Orthorhombic PbCd4Se5 from first principles

The starting structure is that of PbCd4Te5 (Imm2), with Te replaced by Se.

Structure relaxed by LDA in the program VASP. Relaxed separately: the machine-learned potential PET-OMat-S.

Computing times, on virtual CPUs of a shared server
Method | k-points | One run
LDA (VASP) | 6×6×6 | 3.5 min on 4 CPUs
r2SCAN (VASP) | 6×6×6 | 5.1 min on 16 CPUs
PET-OMat-S | n/a | under 1 s on 1 CPU
One run is the wall time to compute the 10-atom cell from scratch, at fixed geometry with those k-points, plus any analysis of its bands, orbitals and charges, which differs between methods.

data_PbCd4Se5
_symmetry_space_group_name_H-M 'Imm2'
_symmetry_Int_Tables_number 44
_cell_length_a 4.292
_cell_length_b 22.259
_cell_length_c 6.095
_cell_angle_alpha 90
_cell_angle_beta 90
_cell_angle_gamma 90
loop_
_atom_site_label
_atom_site_fract_x
_atom_site_fract_y
_atom_site_fract_z
Se1 0 0.1118 0.7418
Se2 0 0.3007 0.7381
Se3 0.5 0 0.3065
Cd1 0 0.3936 0.0006
Cd2 0 0.2066 0.9932
Pb1 0 0 0.9961

Cd has 4 Se at 2.60 to 2.65 Å; Pb has 4 Se at 2.86 to 2.93 Å.

Property | Method and value
Formation energy (eV/atom) | LDA gives −0.459, PET-OMat-S gives −0.566

At 0 K, PET-OMat-S finds it unstable against strain.